Relaxed structures: Ga3AlN2P2

One point defect at a time was put into Ga3AlN2P2: Al vacancy (4-fold site); Al-on-P antisite (site 3 of 4). The perfect cell has 32 atoms. Its lattice was held, and the atoms relaxed.

Ga3AlN2P2 (P1), relaxed in vdW-DF2 (VASP):
32
Lattice="0 7.2044 0 1.6232 -3.6022 -6.109 -12.2419 -1.8011 0.0118" pbc="T T T"
N -2.393 -1.802 -5.997
N -2.393 1.801 -5.997
N -5.103 -3.603 -5.756
N -5.103 0 -5.756
Ga 1.264 -1.802 -5.373
Ga 1.264 1.8 -5.373
Ga -2.017 0 -4.903
Ga -2.017 3.602 -4.903
P -8.702 -3.597 -4.676
P -8.702 0.005 -4.676
P 0.239 -0.001 -4.304
P 0.239 3.601 -4.304
Ga -4.945 0 -3.623
Ga -4.945 3.602 -3.623
Ga -8.348 -1.796 -3.309
Ga -8.348 1.806 -3.309
N -3.011 -0.001 -2.983
N -3.011 3.601 -2.983
P -6.069 -1.801 -2.656
P -6.069 1.801 -2.656
Ga 0.278 -0.001 -1.902
Ga 0.278 3.601 -1.902
Ga -2.683 1.8 -1.823
Ga -2.683 5.402 -1.823
P -9.522 -1.802 -1.335
P -9.522 1.8 -1.335
N -0.671 1.8 -1.267
N -0.671 5.402 -1.267
Al -5.881 1.801 -0.271
Al -5.881 5.403 -0.271
Al -8.616 -0.001 -0.146
Al -8.616 3.601 -0.146

Ga3AlN2P2 (P1), relaxed in r2SCAN+SOC (our DFT code):
32
Lattice="0 6.996 0 1.5586 -3.498 -5.9004 -11.8703 -1.749 -0.0193" pbc="T T T"
N -2.273 -1.749 -5.832
N -2.273 1.749 -5.832
N -4.906 -3.498 -5.545
N -4.906 0 -5.545
Ga 1.199 -1.749 -5.213
Ga 1.199 1.749 -5.213
Ga -1.968 0 -4.75
Ga -1.968 3.498 -4.75
P -8.471 -3.497 -4.553
P -8.471 0.001 -4.553
P 0.224 0 -4.147
P 0.224 3.498 -4.147
Ga -4.78 0 -3.514
Ga -4.78 3.498 -3.514
Ga -8.131 -1.747 -3.217
Ga -8.131 1.75 -3.217
N -2.916 0 -2.881
N -2.916 3.498 -2.881
P -5.907 -1.749 -2.6
P -5.907 1.749 -2.6
Ga 0.219 0 -1.821
Ga -2.627 1.749 -1.756
Ga 0.219 3.498 -1.821
Ga -2.627 5.247 -1.756
P -9.285 -1.749 -1.306
P -9.285 1.749 -1.306
N -0.682 1.749 -1.242
N -0.682 5.247 -1.242
Al -5.679 1.749 -0.268
Al -5.679 5.247 -0.268
Al -8.316 0 -0.16
Al -8.316 3.498 -0.16

Ga3AlN2P2 (P1), relaxed in HSE06 (our DFT code):
32
Lattice="0 7.0066 0 1.5577 -3.5033 -5.9004 -11.8526 -1.7516 -0.0164" pbc="T T T"
N -2.267 -1.751 -5.832
N -2.267 1.752 -5.832
N -4.891 -3.503 -5.535
N -4.891 0 -5.535
Ga 1.2 -1.752 -5.204
Ga 1.2 1.752 -5.204
Ga -1.963 0 -4.747
Ga -1.963 3.503 -4.747
P -8.449 -3.504 -4.562
P -8.449 -0.001 -4.562
P 0.224 0 -4.136
P 0.224 3.503 -4.136
Ga -4.786 0 -3.503
Ga -4.786 3.503 -3.503
Ga -8.133 -1.752 -3.248
Ga -8.133 1.751 -3.248
N -2.914 0 -2.872
N -2.914 3.504 -2.872
P -5.908 -1.752 -2.591
P -5.908 1.751 -2.591
Ga 0.234 0 -1.811
Ga -2.62 1.752 -1.753
Ga 0.234 3.503 -1.811
Ga -2.62 5.255 -1.753
P -9.256 -1.751 -1.31
P -9.256 1.752 -1.31
N -0.682 1.752 -1.235
N -0.682 5.255 -1.235
Al -5.674 1.752 -0.268
Al -5.674 5.255 -0.268
Al -8.303 0 -0.179
Al -8.303 3.504 -0.179

A neutral Al vacancy (4-fold site) in Ga3AlN2P2 (P1), 32-atom cell, relaxed in r2SCAN (our DFT code) (doubtful: the result may have an error that comes from the set-up or the analysis):
31
Lattice="0 6.996 0 1.5579 -3.498 -5.9009 -11.8706 -1.749 -0.0208" pbc="T T T"
Al -6.799 -3.517 -5.883
N -2.203 -1.855 -5.877
N -4.941 -3.511 -5.496
P -8.087 0 -5.522
N -4.331 -0.007 -5.358
Ga 1.354 1.716 -5.33
Ga 1.099 -1.729 -5.226
Ga -2.193 0.011 -4.844
Ga -1.902 3.462 -4.797
P -8.575 -3.472 -4.421
P 0.132 0.07 -4.264
P 0.321 3.42 -4.193
Ga -4.754 -0.013 -3.478
Ga -4.79 3.492 -3.479
Ga -8.185 -1.684 -3.053
Ga -8.17 1.863 -2.941
N -2.921 3.484 -2.899
N -2.905 -0.001 -2.799
P -5.954 -1.739 -2.56
P -5.94 1.725 -2.539
Ga 0.096 0.031 -1.938
Ga 0.105 3.458 -1.893
Ga -2.671 1.701 -1.724
Ga -2.647 5.282 -1.737
N -0.731 1.748 -1.257
N -0.693 5.238 -1.335
P -9.498 -1.765 -1.117
P -9.501 1.767 -1.056
Al -5.624 1.741 -0.203
Al -5.638 5.234 -0.227
N -3.778 5.332 -0.018

A neutral Al vacancy (4-fold site) in Ga3AlN2P2 (P1), 32-atom cell, relaxed in PBEsol (our DFT code) (doubtful: it relaxed to a cell whose proportions differ from the given one's by over 8%):
31
Lattice="0 6.981 0 1.55 -3.4905 -5.8847 -11.8568 -1.7452 -0.0329" pbc="T T T"
Al -6.793 -3.491 -5.852
N -2.205 -1.842 -5.867
N -4.927 -3.496 -5.486
P -8.074 0.005 -5.496
N -4.334 -0.001 -5.35
Ga 1.374 1.711 -5.317
Ga 1.141 -1.719 -5.218
Ga -2.195 0.012 -4.837
Ga -1.904 3.462 -4.786
P -8.554 -3.467 -4.369
P 0.131 0.073 -4.244
P 0.321 3.416 -4.177
Ga -4.743 -0.002 -3.468
Ga -4.789 3.489 -3.478
Ga -8.23 -1.587 -3.066
Ga -8.219 1.635 -3.063
N -2.921 3.483 -2.892
N -2.893 -0.001 -2.798
P -5.981 -1.724 -2.564
P -5.97 1.724 -2.552
Ga 0.098 0.034 -1.92
Ga 0.125 3.449 -1.874
Ga -2.67 1.705 -1.721
Ga -2.642 5.268 -1.735
N -0.733 1.749 -1.253
N -0.686 5.225 -1.329
P -9.504 -1.742 -1.085
P -9.473 1.754 -1.074
Al -5.629 1.74 -0.216
Al -5.637 5.232 -0.234
N -3.767 5.321 -0.023

A neutral Al vacancy (4-fold site) in Ga3AlN2P2 (P1), 32-atom cell, relaxed in vdW-DF2 (VASP) (doubtful: the result may have an error that comes from the set-up or the analysis):
31
Lattice="0 7.2044 0 1.6232 -3.6022 -6.109 -12.2419 -1.8011 0.0118" pbc="T T T"
Al -7.023 -3.63 -6.076
N -2.302 -1.913 -6.065
N -5.128 -3.622 -5.695
P -8.277 0.005 -5.737
N -4.489 -0.012 -5.552
Ga 1.435 1.772 -5.502
Ga 1.147 -1.784 -5.378
Ga -2.231 0.011 -4.992
Ga -1.953 3.56 -4.956
P -8.807 -3.59 -4.558
P 0.158 0.074 -4.412
P 0.327 3.52 -4.345
Ga -4.93 -0.023 -3.604
Ga -4.951 3.591 -3.59
Ga -8.406 -1.744 -3.145
Ga -8.378 2.005 -2.963
N -3.02 3.583 -2.996
N -3.019 -0.001 -2.898
P -6.117 -1.801 -2.612
P -6.102 1.775 -2.582
Ga 0.143 0.037 -2.014
Ga 0.136 3.562 -1.972
Ga -2.744 1.747 -1.773
Ga -2.722 5.44 -1.79
N -0.706 5.397 -1.364
N -0.739 1.8 -1.276
P -9.753 -1.821 -1.156
P -9.775 1.823 -1.068
Al -5.814 1.801 -0.199
Al -5.831 5.374 -0.227
N -3.944 5.485 0.004

A neutral Al vacancy (4-fold site) in Ga3AlN2P2 (P1), 32-atom cell, relaxed in r2SCAN+SOC (our DFT code) (doubtful: the result may have an error that comes from the set-up or the analysis):
31
Lattice="0 6.996 0 1.5586 -3.498 -5.9004 -11.8703 -1.749 -0.0193" pbc="T T T"
Al -6.799 -3.518 -5.883
N -2.202 -1.856 -5.876
N -4.941 -3.512 -5.495
P -8.087 0.002 -5.518
N -4.33 -0.008 -5.357
Ga 1.353 1.716 -5.33
Ga 1.099 -1.729 -5.226
Ga -2.194 0.011 -4.843
Ga -1.901 3.462 -4.796
P -8.574 -3.471 -4.421
P 0.132 0.07 -4.263
P 0.321 3.42 -4.192
Ga -4.754 -0.015 -3.477
Ga -4.789 3.491 -3.479
Ga -8.184 -1.681 -3.055
Ga -8.167 1.874 -2.933
N -2.92 3.484 -2.898
N -2.906 -0.002 -2.798
P -5.954 -1.74 -2.559
P -5.938 1.724 -2.537
Ga 0.098 0.03 -1.938
Ga 0.105 3.458 -1.893
Ga -2.67 1.701 -1.724
Ga -2.647 5.281 -1.736
N -0.73 1.748 -1.257
N -0.693 5.238 -1.335
P -9.496 -1.767 -1.119
P -9.5 1.769 -1.053
Al -5.624 1.74 -0.202
Al -5.638 5.233 -0.227
N -3.778 5.331 -0.018

A neutral Al vacancy (4-fold site) in Ga3AlN2P2 (P1), 32-atom cell, relaxed in HSE06 (our DFT code) (doubtful: the result may have an error that comes from the set-up or the analysis):
31
Lattice="0 7.0066 0 1.5577 -3.5033 -5.9004 -11.8526 -1.7516 -0.0164" pbc="T T T"
Al -6.775 -3.549 -5.891
N -2.189 -1.865 -5.871
N -4.924 -3.529 -5.491
P -8.062 -0.002 -5.514
N -4.314 -0.016 -5.358
Ga 1.36 1.718 -5.33
Ga 1.084 -1.734 -5.237
Ga -2.194 0.006 -4.843
Ga -1.901 3.459 -4.794
P -8.559 -3.475 -4.443
P 0.134 0.071 -4.263
P 0.328 3.422 -4.19
Ga -4.748 -0.032 -3.483
Ga -4.777 3.489 -3.477
Ga -8.184 -1.631 -3.112
N -2.911 3.483 -2.895
N -2.904 -0.005 -2.797
Ga -8.157 2.012 -2.842
P -5.951 -1.754 -2.562
P -5.932 1.716 -2.529
Ga 0.098 0.027 -1.935
Ga 0.085 3.464 -1.893
Ga -2.671 1.697 -1.726
Ga -2.646 5.288 -1.734
N -0.732 1.746 -1.263
N -0.691 5.245 -1.332
P -9.464 -1.783 -1.142
P -9.51 1.765 -1.009
Al -5.606 1.734 -0.198
Al -5.625 5.231 -0.231
N -3.769 5.333 -0.015

A neutral Al-on-P antisite (site 3 of 4) in Ga3AlN2P2 (P1), 32-atom cell, relaxed in r2SCAN (our DFT code):
32
Lattice="0 6.996 0 1.5579 -3.498 -5.9009 -11.8706 -1.749 -0.0208" pbc="T T T"
N -2.252 -1.719 -5.791
Al -6.805 0 -5.831
N -2.246 1.718 -5.788
N -4.801 -3.499 -5.586
Al -8.292 -3.493 -5.352
N -4.923 -0.003 -5.44
Ga 1.196 -1.749 -5.248
Ga 1.203 1.751 -5.142
Ga -1.946 -0.007 -4.682
Ga -1.994 3.505 -4.713
P -8.512 0.002 -4.276
P 0.242 -0.022 -4.104
P 0.207 3.522 -4.131
Ga -4.844 3.506 -3.548
Ga -4.811 -0.014 -3.419
Ga -8.227 -2.069 -3.216
Ga -8.202 2.074 -3.227
N -2.986 3.514 -2.871
N -2.952 -0.018 -2.831
P -6.003 -1.762 -2.512
P -5.982 1.755 -2.516
Ga 0.13 0.003 -1.798
Ga 0.135 3.497 -1.816
Ga -2.692 1.763 -1.745
Ga -2.664 5.232 -1.696
N -0.785 1.757 -1.29
N -0.706 5.241 -1.181
P -9.321 -1.737 -1.124
Al -7.635 -0.002 -1.146
P -9.315 1.742 -1.137
Al -5.638 1.802 -0.191
Al -5.637 5.191 -0.19

A neutral Al-on-P antisite (site 3 of 4) in Ga3AlN2P2 (P1), 32-atom cell, relaxed in PBEsol (our DFT code) (doubtful: it relaxed to a cell whose proportions differ from the given one's by over 8%):
32
Lattice="0 6.981 0 1.55 -3.4905 -5.8847 -11.8568 -1.7452 -0.0329" pbc="T T T"
N -2.245 -1.716 -5.781
Al -6.784 0 -5.81
N -2.24 1.716 -5.775
N -4.812 -3.492 -5.591
Al -8.259 -3.492 -5.389
N -4.909 -0.005 -5.422
Ga 1.203 -1.747 -5.227
Ga 1.202 1.749 -5.134
Ga -1.943 -0.006 -4.668
Ga -1.991 3.497 -4.701
P -8.505 0.006 -4.263
P 0.253 -0.021 -4.082
P 0.214 3.515 -4.108
Ga -4.841 3.494 -3.559
Ga -4.81 -0.017 -3.407
Ga -8.25 -2.092 -3.222
Ga -8.233 2.1 -3.221
N -2.987 3.508 -2.865
N -2.95 -0.015 -2.821
P -6.023 -1.769 -2.51
P -6.004 1.755 -2.518
Ga 0.128 0.004 -1.778
Ga 0.133 3.495 -1.796
Ga -2.696 1.762 -1.736
Ga -2.671 5.222 -1.691
N -0.782 1.756 -1.279
Al -7.591 -0.002 -1.24
N -0.713 5.233 -1.18
P -9.32 -1.747 -1.125
P -9.322 1.747 -1.129
Al -5.633 1.796 -0.194
Al -5.632 5.181 -0.188

A neutral Al-on-P antisite (site 3 of 4) in Ga3AlN2P2 (P1), 32-atom cell, relaxed in r2SCAN+SOC (our DFT code):
32
Lattice="0 6.996 0 1.5586 -3.498 -5.9004 -11.8703 -1.749 -0.0193" pbc="T T T"
N -2.251 -1.718 -5.79
Al -6.803 -0.001 -5.83
N -2.245 1.718 -5.787
N -4.801 -3.499 -5.585
N -4.922 -0.003 -5.44
Al -8.292 -3.496 -5.348
Ga 1.197 -1.748 -5.246
Ga 1.203 1.752 -5.141
Ga -1.945 -0.007 -4.681
Ga -1.993 3.505 -4.712
P -8.511 0.002 -4.276
P 0.242 -0.022 -4.103
P 0.207 3.523 -4.13
Ga -4.843 3.507 -3.547
Ga -4.809 -0.014 -3.418
Ga -8.226 -2.069 -3.217
Ga -8.202 2.073 -3.226
N -2.986 3.515 -2.871
N -2.952 -0.017 -2.83
P -6.003 -1.761 -2.511
P -5.98 1.755 -2.517
Ga 0.13 0.005 -1.797
Ga 0.135 3.497 -1.815
Ga -2.692 1.764 -1.744
Ga -2.663 5.233 -1.695
N -0.785 1.758 -1.289
N -0.705 5.242 -1.18
P -9.319 -1.739 -1.124
Al -7.638 -0.004 -1.141
P -9.313 1.74 -1.135
Al -5.638 1.802 -0.192
Al -5.636 5.191 -0.19

A neutral Al-on-P antisite (site 3 of 4) in Ga3AlN2P2 (P1), 32-atom cell, relaxed in HSE06 (our DFT code):
32
Lattice="0 7.0066 0 1.5577 -3.5033 -5.9004 -11.8526 -1.7516 -0.0164" pbc="T T T"
N -2.242 -1.721 -5.789
Al -6.781 -0.001 -5.819
N -2.237 1.72 -5.789
N -4.787 -3.507 -5.594
Al -8.274 -3.502 -5.364
N -4.902 -0.004 -5.433
Ga 1.192 -1.745 -5.244
Ga 1.209 1.757 -5.144
Ga -1.945 -0.005 -4.68
Ga -1.994 3.509 -4.711
P -8.485 0.001 -4.261
P 0.245 -0.014 -4.093
P 0.211 3.529 -4.123
Ga -4.84 3.511 -3.561
Ga -4.8 -0.016 -3.416
Ga -8.233 -2.087 -3.217
Ga -8.192 2.09 -3.232
N -2.985 3.52 -2.87
N -2.946 -0.018 -2.826
P -5.997 -1.769 -2.514
P -5.968 1.758 -2.513
Ga 0.121 0.008 -1.785
Ga 0.128 3.501 -1.806
Ga -2.695 1.768 -1.744
Ga -2.665 5.239 -1.696
N -0.79 1.763 -1.286
Al -7.624 -0.005 -1.155
N -0.706 5.249 -1.179
P -9.301 -1.747 -1.112
P -9.292 1.749 -1.127
Al -5.626 1.802 -0.192
Al -5.625 5.199 -0.195
